Relaxed structures from a DFT study of interstitial Mo in YOF (R-3m)

They can include metastable forms and reference structures, such as a clean host or a free molecule. Learned potentials proposed many of the starting structures, and made any amorphous part.

A periodic cell (F22MoO22Y22), relaxed in HSE06:
67
Lattice="7.5924 -6.5752 0 -7.5924 -2.1917 6.2998 -1.8981 -7.6711 -6.2998" pbc="T T T"
F -0.005 -8.746 -5.631
Y 1.875 -9.888 -4.717
Y -1.89 -9.85 -4.562
Y 3.809 -13.102 -4.527
O 0.002 -10.955 -4.02
O 3.802 -10.864 -4.004
O 1.974 -7.719 -4.005
O -1.862 -7.647 -3.991
Mo 3.797 -8.768 -3.156
O 0.018 -13.142 -2.321
O -1.88 -9.86 -2.323
O 1.981 -9.818 -2.301
O 5.619 -9.815 -2.296
O -3.789 -6.564 -2.307
O 0.003 -6.555 -2.289
O -5.694 -9.869 -2.25
Y -3.778 -10.969 -1.817
Y 0.048 -10.935 -1.789
Y -5.698 -7.664 -1.751
Y -1.886 -7.667 -1.764
Y -0.043 -4.364 -1.768
Y 3.798 -10.998 -1.6
Y 1.862 -7.648 -1.592
Y 5.72 -7.645 -1.585
F -1.812 -12.077 -0.763
F 1.876 -12.06 -0.686
F -7.595 -8.75 -0.696
F -0.015 -8.786 -0.693
F -3.774 -8.693 -0.746
F -1.887 -5.482 -0.675
F 1.909 -5.464 -0.678
F 0.009 -2.213 -0.672
F 3.799 -8.728 -0.349
F -3.796 -10.98 0.345
F -1.906 -14.263 0.676
F 0.017 -10.939 0.687
F -5.704 -7.671 0.674
F -1.872 -7.668 0.685
F -3.817 -4.45 0.74
F 0.005 -4.4 0.691
F 3.812 -4.416 0.694
F 1.81 -7.65 0.761
F 5.774 -7.592 0.755
Y -1.86 -12.077 1.59
Y -3.795 -8.733 1.595
Y -1.892 -5.487 1.747
Y 1.89 -5.483 1.748
Y -7.548 -8.786 1.766
Y -0.044 -8.79 1.786
Y 3.78 -8.758 1.813
Y -5.703 -5.483 1.761
O -1.895 -3.282 2.246
O -1.976 -9.909 2.3
O 1.883 -9.867 2.32
O -7.594 -6.593 2.286
O -3.801 -6.586 2.301
O -0.016 -6.582 2.318
O 3.804 -6.571 2.307
O -3.8 -8.864 3.998
O 0.002 -8.77 4.016
O -5.726 -5.505 3.989
O -1.905 -5.485 3.989
Y -3.807 -6.626 4.523
Y 0.011 -6.572 4.549
Y -5.7 -3.3 4.559
F -3.87 -4.463 5.543
F -1.911 -7.639 5.602

A periodic cell (F22MoO22Y22, charge +6), relaxed in DD-RSH-CAM:
67
Lattice="7.5924 -6.5752 0 -7.5924 -2.1917 6.2998 -1.8981 -7.6711 -6.2998" pbc="T T T"
F 0.017 -8.661 -5.635
Y 1.726 -9.914 -5.019
Y 3.758 -13.177 -4.516
Y -1.879 -9.879 -4.516
O 3.773 -10.34 -4.183
O 0.114 -10.871 -3.96
O -1.884 -7.623 -3.997
Mo 3.799 -8.774 -3.14
O 0.112 -6.59 -2.361
O -3.789 -6.387 -2.353
O -0.021 -13.112 -2.318
O -1.877 -9.849 -2.315
O -5.725 -9.847 -2.231
O 2.419 -9.6 -2.158
O 5.229 -9.613 -2.249
O 3.818 -7.204 -2.104
Y -3.793 -10.957 -1.87
Y -0.051 -10.974 -1.763
Y -1.872 -7.657 -1.829
Y -5.768 -7.648 -1.784
Y 0.114 -4.43 -1.698
Y 1.729 -7.577 -1.359
Y 5.873 -7.613 -1.284
Y 3.813 -11.136 -1.233
F -3.793 -8.525 -0.912
F -1.84 -12.085 -0.824
F 0.055 -8.833 -0.735
F -7.711 -8.729 -0.725
F 2.014 -5.476 -0.71
F -1.792 -5.438 -0.694
F -0.011 -2.29 -0.668
F 1.826 -11.982 -0.644
F 3.939 -8.939 -0.259
F -3.895 -10.817 0.262
F -1.826 -7.749 0.647
F -2.018 -14.245 0.703
F -0.061 -10.88 0.72
F -5.8 -7.72 0.697
F 0.118 -4.415 0.718
F 3.886 -4.362 0.715
F 1.851 -7.646 0.805
F 5.8 -7.578 0.869
F -3.799 -4.638 0.918
Y -3.812 -8.599 1.242
Y -1.739 -12.136 1.337
Y -7.717 -8.709 1.687
Y 0.057 -8.749 1.755
Y -5.723 -5.497 1.826
Y -1.822 -5.503 1.781
Y 1.916 -5.456 1.796
Y 3.796 -8.765 1.864
O -5.218 -10.124 2.248
O -2.416 -10.127 2.176
O -1.865 -3.302 2.227
O 1.88 -9.876 2.308
O 0.029 -6.611 2.307
O 3.802 -6.56 2.32
O -7.713 -6.547 2.348
O -3.805 -6.772 2.358
O -0.108 -8.85 3.952
O -5.71 -5.524 3.994
O -1.902 -5.493 3.974
Y -0.012 -6.596 4.494
Y -3.758 -6.545 4.516
Y -5.711 -3.269 4.51
F -3.897 -4.468 5.427
F -1.986 -7.689 5.577

A periodic cell (F22MoO22Y22, charge +5, net moment 1 μB), relaxed in DD-RSH-CAM:
67
Lattice="7.5924 -6.5752 0 -7.5924 -2.1917 6.2998 -1.8981 -7.6711 -6.2998" pbc="T T T"
F 1.99 -12.019 -5.566
F -0.007 -8.673 -5.649
Y 1.691 -9.885 -4.934
Y 3.771 -13.199 -4.559
Y -1.905 -9.886 -4.519
O 3.78 -10.306 -4.199
O 0.059 -10.899 -3.982
O 2.228 -7.867 -4.016
O -1.88 -7.643 -4.013
Mo 3.798 -8.77 -3.145
O -3.793 -6.383 -2.401
O -0.015 -13.107 -2.327
O -1.884 -9.849 -2.313
O 5.371 -9.674 -2.285
O 0.048 -6.569 -2.344
O -5.709 -9.841 -2.241
O 2.276 -9.66 -2.199
O 3.811 -7.231 -2.096
Y -3.787 -10.954 -1.846
Y -0.019 -10.957 -1.772
Y -5.751 -7.634 -1.792
Y -1.902 -7.642 -1.829
Y 0.056 -4.401 -1.715
Y 1.682 -7.608 -1.432
Y 5.906 -7.647 -1.371
Y 3.809 -11.09 -1.297
F -3.795 -8.5 -0.882
F -1.825 -12.064 -0.773
F 1.846 -12.018 -0.664
F -0.003 -8.818 -0.72
F -7.677 -8.71 -0.709
F -1.824 -5.455 -0.69
F 2.009 -5.494 -0.728
F 0.011 -2.281 -0.655
F 3.934 -8.994 -0.298
F -3.906 -10.742 0.298
F -2.01 -14.229 0.725
F 0.001 -10.901 0.711
F -5.767 -7.701 0.691
F -1.845 -7.712 0.664
F 0.086 -4.436 0.704
F 1.832 -7.665 0.763
F 5.787 -7.599 0.813
F -3.796 -4.656 0.882
Y -3.806 -8.64 1.299
Y -1.687 -12.11 1.422
Y -7.655 -8.743 1.706
Y 0.023 -8.767 1.767
Y 3.789 -8.771 1.841
Y -5.691 -5.51 1.825
Y -1.839 -5.517 1.789
Y 1.898 -5.477 1.776
O -2.272 -10.065 2.21
O -1.881 -3.309 2.237
O 1.886 -9.877 2.307
O -7.643 -6.575 2.334
O 0.02 -6.617 2.319
O 3.797 -6.571 2.296
O -3.798 -6.771 2.4
O -0.054 -8.824 3.976
O -5.712 -5.507 4.01
O -1.897 -5.483 3.999
Y 0.004 -6.575 4.517
Y -5.685 -3.264 4.514
Y -3.77 -6.526 4.556
F -3.883 -4.451 5.483
F -1.987 -7.706 5.559

A periodic cell (F22MoO22Y22, charge +4, net moment 2 μB), relaxed in DD-RSH-CAM:
67
Lattice="7.5924 -6.5752 0 -7.5924 -2.1917 6.2998 -1.8981 -7.6711 -6.2998" pbc="T T T"
F 2.01 -12.046 -5.564
F 0.099 -8.646 -5.574
Y 1.815 -9.903 -4.79
Y 3.774 -13.224 -4.564
Y -1.883 -9.889 -4.536
O 0.059 -10.917 -3.997
O -1.909 -7.681 -4.014
O 3.811 -10.507 -3.908
O 2.287 -7.9 -3.882
Mo 3.808 -8.777 -2.847
O -3.813 -6.564 -2.367
O -0.002 -6.527 -2.372
O 0.034 -13.105 -2.328
O -5.684 -9.872 -2.289
O -1.864 -9.878 -2.3
O 2.108 -9.769 -2.172
O 5.524 -9.766 -2.162
O 3.811 -6.78 -2.209
Y -3.777 -10.966 -1.785
Y 0.041 -10.939 -1.76
Y -5.738 -7.702 -1.768
Y -1.902 -7.708 -1.787
Y -0.026 -4.328 -1.735
Y 3.8 -11.214 -1.467
Y 1.697 -7.513 -1.523
Y 5.922 -7.536 -1.508
F -1.798 -12.089 -0.745
F -7.652 -8.716 -0.712
F -0.01 -8.727 -0.727
F 3.81 -8.746 -0.736
F -3.789 -8.64 -0.74
F -1.883 -5.567 -0.666
F 1.917 -5.44 -0.675
F 0.067 -2.144 -0.662
F 1.883 -12.11 -0.621
F -3.78 -10.933 0.453
F -0.042 -10.85 0.713
F 1.88 -7.674 0.717
F 5.714 -7.646 0.728
F -3.785 -4.418 0.747
F 0.018 -4.364 0.675
F -1.981 -14.231 0.763
F -5.756 -7.786 0.775
F -1.844 -7.78 0.761
Y -1.799 -12.076 1.504
Y -3.789 -8.648 1.538
Y -7.7 -8.706 1.695
Y 0.077 -8.724 1.733
Y 3.816 -8.786 1.78
Y -5.702 -5.476 1.79
Y -1.851 -5.473 1.765
Y 1.92 -5.455 1.756
O 1.916 -9.867 2.3
O -3.794 -6.605 2.312
O 0.042 -6.557 2.288
O 3.796 -6.601 2.288
O -7.648 -6.524 2.303
O -1.874 -3.287 2.272
O -2.244 -10.076 2.415
O 0.019 -8.756 3.935
O -5.716 -5.501 3.998
O -1.892 -5.487 3.993
Y -3.782 -6.583 4.53
Y 0.036 -6.53 4.508
Y -5.653 -3.285 4.535
F -3.853 -4.453 5.55
F -1.866 -7.65 5.606

A periodic cell (F22MoO22Y22, charge +3, net moment 1 μB), relaxed in DD-RSH-CAM:
67
Lattice="7.5924 -6.5752 0 -7.5924 -2.1917 6.2998 -1.8981 -7.6711 -6.2998" pbc="T T T"
F 0.001 -8.773 -5.619
Y 1.716 -9.981 -4.736
Y -1.934 -9.878 -4.557
Y 3.774 -13.152 -4.544
O -0.034 -10.986 -4.011
O 3.776 -10.795 -3.953
O 2.033 -7.78 -3.964
O -1.914 -7.675 -4.032
Mo 3.788 -8.773 -3.163
O 2.032 -9.788 -2.389
O 5.544 -9.765 -2.363
O -0.015 -13.14 -2.306
O -5.702 -9.874 -2.32
O -1.891 -9.877 -2.318
O -3.813 -6.613 -2.314
O -0.03 -6.566 -2.329
Y -3.795 -10.968 -1.785
Y 0 -10.959 -1.773
Y -5.74 -7.7 -1.764
Y -1.912 -7.707 -1.783
Y -0.013 -4.365 -1.755
Y 3.782 -11.127 -1.617
Y 1.747 -7.598 -1.628
Y 5.861 -7.565 -1.591
F 3.784 -8.767 -0.918
F -5.674 -12.066 -0.715
F -1.908 -12.037 -0.702
F 1.878 -12.037 -0.699
F -7.599 -8.77 -0.688
F -3.803 -8.807 -0.706
F 0.006 -8.791 -0.72
F -1.908 -5.477 -0.72
F 1.899 -5.487 -0.729
F -0.016 -2.197 -0.707
F -1.914 -14.25 0.702
F -0.022 -10.947 0.693
F -5.7 -7.685 0.693
F -1.893 -7.7 0.672
F 1.893 -7.701 0.675
F 5.658 -7.671 0.688
F -3.805 -4.355 0.678
F -0.009 -4.392 0.66
F 3.8 -4.397 0.675
F -3.799 -10.97 0.89
Y -1.763 -12.14 1.601
Y -3.797 -8.611 1.59
Y -7.595 -8.797 1.728
Y -0.015 -8.778 1.745
Y -1.867 -5.462 1.736
Y 1.876 -5.514 1.739
Y 3.78 -8.769 1.758
Y -5.695 -5.455 1.755
O 1.876 -9.861 2.291
O -7.578 -6.596 2.301
O 0 -6.597 2.279
O 3.781 -6.578 2.288
O -3.794 -6.549 2.287
O -1.905 -3.288 2.293
O -2.048 -9.95 2.362
O -3.791 -8.942 3.925
O 0.018 -8.752 3.983
O -5.694 -5.487 4.004
O -1.899 -5.489 3.984
Y -3.789 -6.585 4.516
Y 0.007 -6.552 4.533
Y -5.674 -3.285 4.53
F -1.917 -7.67 5.597

A periodic cell (F22MoO22Y22, charge +2), relaxed in DD-RSH-CAM:
67
Lattice="7.5924 -6.5752 0 -7.5924 -2.1917 6.2998 -1.8981 -7.6711 -6.2998" pbc="T T T"
F 0 -8.776 -5.62
Y 1.772 -9.948 -4.686
Y 3.779 -13.147 -4.551
Y -1.924 -9.874 -4.565
O -0.032 -10.984 -4.011
O 3.791 -10.856 -3.96
O -1.911 -7.676 -4.031
O 1.989 -7.738 -3.967
Mo 3.79 -8.773 -3.163
O 1.99 -9.811 -2.366
O 5.59 -9.81 -2.359
O -0.013 -13.144 -2.306
O -5.703 -9.874 -2.322
O -1.894 -9.875 -2.319
O -3.813 -6.624 -2.313
O -0.043 -6.563 -2.322
Y -3.796 -10.971 -1.78
Y 0.009 -10.954 -1.777
Y -5.734 -7.698 -1.764
Y -1.912 -7.705 -1.778
Y -0.025 -4.363 -1.76
Y 3.786 -11.109 -1.643
Y 1.764 -7.602 -1.647
Y 5.804 -7.599 -1.643
F 3.786 -8.765 -0.891
F -5.673 -12.061 -0.711
F 1.885 -12.05 -0.701
F -1.912 -12.04 -0.704
F -7.591 -8.773 -0.692
F -3.803 -8.812 -0.705
F -0.005 -8.783 -0.713
F -1.915 -5.483 -0.708
F 1.888 -5.483 -0.716
F -0.017 -2.193 -0.707
F -1.902 -14.255 0.689
F -0.01 -10.955 0.685
F -5.694 -7.679 0.68
F -1.9 -7.687 0.674
F 1.896 -7.698 0.677
F 5.656 -7.676 0.685
F -0.016 -4.389 0.663
F 3.795 -4.395 0.674
F -3.805 -4.35 0.677
F -3.801 -10.971 0.864
Y -1.781 -12.135 1.62
Y -3.802 -8.628 1.615
Y -7.582 -8.8 1.734
Y -0.024 -8.783 1.749
Y -1.874 -5.464 1.736
Y 1.879 -5.502 1.736
Y 3.78 -8.767 1.752
Y -5.695 -5.458 1.751
O -2.005 -9.925 2.338
O 1.877 -9.863 2.292
O -7.566 -6.599 2.294
O -0.003 -6.593 2.279
O 3.78 -6.576 2.287
O -3.795 -6.538 2.286
O -1.904 -3.288 2.294
O -3.806 -8.881 3.932
O 0.017 -8.754 3.983
O -5.698 -5.485 4.003
O -1.898 -5.491 3.986
Y -3.796 -6.591 4.524
Y 0.004 -6.563 4.536
Y -5.682 -3.289 4.538
F -1.912 -7.672 5.598

A periodic cell (F22MoO22Y22, charge +1, net moment 1 μB), relaxed in DD-RSH-CAM:
67
Lattice="7.5924 -6.5752 0 -7.5924 -2.1917 6.2998 -1.8981 -7.6711 -6.2998" pbc="T T T"
F 0 -8.754 -5.62
Y 1.825 -9.916 -4.699
Y -1.908 -9.857 -4.552
Y 3.802 -13.123 -4.54
O -0.003 -10.957 -4.004
O 3.802 -10.842 -4
O -1.873 -7.656 -3.994
O 1.997 -7.732 -4.004
Mo 3.797 -8.768 -3.155
O 0.013 -13.142 -2.317
O -5.691 -9.872 -2.282
O -1.888 -9.868 -2.31
O 2.002 -9.805 -2.303
O 5.596 -9.801 -2.299
O 3.793 -6.694 -2.305
O -3.797 -6.576 -2.318
O -0.003 -6.559 -2.302
Y -3.787 -10.963 -1.764
Y 0.033 -10.944 -1.772
Y -5.709 -7.682 -1.759
Y -1.896 -7.682 -1.765
Y -0.031 -4.359 -1.755
Y 3.796 -11.055 -1.613
Y 1.814 -7.619 -1.61
Y 5.772 -7.616 -1.603
F -1.828 -12.071 -0.729
F 1.881 -12.057 -0.692
F -7.592 -8.756 -0.695
F -0.012 -8.783 -0.702
F -3.785 -8.711 -0.725
F -1.89 -5.484 -0.691
F 1.906 -5.463 -0.691
F 0.004 -2.204 -0.683
F 3.802 -8.749 -0.505
F -3.799 -10.972 0.5
F -1.903 -14.262 0.688
F 0.014 -10.943 0.697
F -5.701 -7.668 0.688
F -1.879 -7.67 0.69
F 1.829 -7.656 0.726
F 5.75 -7.612 0.73
F -3.805 -4.437 0.72
F 0.002 -4.394 0.691
F 3.809 -4.407 0.698
Y -1.814 -12.105 1.607
Y -3.794 -8.672 1.609
Y 1.887 -5.492 1.749
Y -7.559 -8.79 1.752
Y -0.029 -8.78 1.769
Y 3.79 -8.763 1.76
Y -5.694 -5.468 1.762
Y -1.881 -5.469 1.755
O -1.999 -9.92 2.301
O 1.89 -9.859 2.306
O -7.588 -6.59 2.298
O -3.793 -6.575 2.313
O -0.011 -6.582 2.314
O 3.798 -6.58 2.296
O -1.899 -3.279 2.278
O 0.007 -8.767 4
O -5.716 -5.495 3.992
O -1.898 -5.475 4
Y -3.799 -6.605 4.535
Y 0.014 -6.563 4.547
Y -5.682 -3.292 4.548
F -1.908 -7.647 5.599
F -3.848 -4.443 5.568

A periodic cell (F22MoO22Y22), relaxed in DD-RSH-CAM:
67
Lattice="7.5924 -6.5752 0 -7.5924 -2.1917 6.2998 -1.8981 -7.6711 -6.2998" pbc="T T T"
F -0.005 -8.747 -5.629
Y 1.877 -9.886 -4.708
Y -1.891 -9.85 -4.563
Y 3.809 -13.109 -4.532
O 0.003 -10.954 -4.016
O 3.802 -10.866 -4.011
O 1.972 -7.718 -4.012
O -1.862 -7.647 -3.989
Mo 3.797 -8.768 -3.16
O 0.018 -13.143 -2.322
O -5.694 -9.869 -2.253
O -1.882 -9.86 -2.325
O 1.981 -9.819 -2.294
O 5.619 -9.816 -2.289
O -3.789 -6.563 -2.312
O 0.004 -6.556 -2.292
Y -3.779 -10.968 -1.815
Y 0.043 -10.938 -1.785
Y -1.887 -7.668 -1.762
Y -0.039 -4.365 -1.766
Y -5.697 -7.665 -1.75
Y 3.797 -10.998 -1.607
Y 1.864 -7.65 -1.598
Y 5.72 -7.646 -1.593
F -1.812 -12.08 -0.757
F 1.877 -12.06 -0.69
F -0.013 -8.785 -0.697
F -7.596 -8.75 -0.697
F -3.774 -8.688 -0.74
F -1.889 -5.481 -0.678
F 1.913 -5.468 -0.679
F 0.009 -2.211 -0.675
F 3.8 -8.728 -0.34
F -3.798 -10.98 0.335
F -1.911 -14.258 0.677
F 0.015 -10.94 0.692
F -5.702 -7.673 0.677
F -1.874 -7.669 0.689
F 5.78 -7.593 0.747
F -3.817 -4.455 0.734
F 0.006 -4.401 0.693
F 3.812 -4.412 0.699
F 1.81 -7.646 0.756
Y -1.864 -12.075 1.597
Y -3.795 -8.734 1.603
Y -1.893 -5.486 1.746
Y 1.89 -5.484 1.748
Y -7.552 -8.783 1.763
Y -0.038 -8.786 1.782
Y 3.781 -8.759 1.81
Y -5.702 -5.483 1.759
O -1.896 -3.282 2.249
O -1.974 -9.907 2.293
O 1.885 -9.868 2.322
O -7.595 -6.591 2.288
O -3.801 -6.588 2.305
O -0.017 -6.58 2.32
O 3.804 -6.573 2.309
O -3.799 -8.864 4.005
O 0.001 -8.77 4.013
O -5.726 -5.504 3.987
O -1.905 -5.482 3.987
Y -3.806 -6.621 4.527
Y 0.01 -6.571 4.549
Y -5.699 -3.3 4.559
F -1.912 -7.642 5.597
F -3.875 -4.462 5.552

A periodic cell (F22MoO22Y22, charge +6), relaxed in r2SCAN:
67
Lattice="7.5924 -6.5752 0 -7.5924 -2.1917 6.2998 -1.8981 -7.6711 -6.2998" pbc="T T T"
F 0.005 -8.673 -5.651
Y 1.726 -9.921 -5.019
Y 3.763 -13.144 -4.52
Y -1.881 -9.877 -4.517
O 3.772 -10.395 -4.173
O 0.117 -10.87 -3.969
O -1.879 -7.622 -4.007
Mo 3.801 -8.772 -3.14
O 0.105 -6.584 -2.353
O -0.023 -13.107 -2.31
O -1.871 -9.849 -2.303
O 5.28 -9.64 -2.262
O -3.788 -6.39 -2.342
O -5.723 -9.848 -2.23
O 2.375 -9.623 -2.164
O 3.817 -7.148 -2.112
Y -3.793 -10.962 -1.861
Y -0.022 -10.96 -1.762
Y -1.869 -7.656 -1.823
Y -5.77 -7.647 -1.783
Y 0.08 -4.41 -1.698
Y 1.72 -7.568 -1.366
Y 5.873 -7.608 -1.285
Y 3.814 -11.138 -1.236
F -3.794 -8.55 -0.922
F -1.854 -12.071 -0.824
F 0.038 -8.823 -0.715
F -7.698 -8.738 -0.721
F 1.992 -5.466 -0.691
F -1.794 -5.45 -0.677
F 0 -2.279 -0.652
F 1.827 -11.997 -0.636
F 3.946 -8.926 -0.305
F -3.903 -10.826 0.307
F -1.829 -7.733 0.637
F -1.997 -14.254 0.684
F -0.043 -10.892 0.703
F -5.797 -7.706 0.678
F 0.106 -4.408 0.715
F 3.87 -4.376 0.694
F 1.865 -7.659 0.806
F 5.784 -7.579 0.879
F -3.798 -4.612 0.926
Y -3.812 -8.596 1.242
Y -1.733 -12.144 1.349
Y -7.683 -8.73 1.688
Y 0.028 -8.764 1.754
Y -5.725 -5.497 1.821
Y -1.82 -5.504 1.779
Y 1.913 -5.457 1.786
Y 3.795 -8.762 1.855
O -2.372 -10.1 2.181
O -1.866 -3.302 2.225
O -5.268 -10.096 2.261
O 1.873 -9.877 2.297
O -3.806 -6.768 2.345
O -7.706 -6.554 2.34
O 0.03 -6.617 2.299
O 3.803 -6.552 2.31
O -0.11 -8.851 3.962
O -5.715 -5.526 4.004
O -1.903 -5.502 3.984
Y -3.763 -6.577 4.519
Y -0.011 -6.594 4.504
Y -5.709 -3.272 4.511
F -3.88 -4.468 5.417
F -1.969 -7.676 5.598
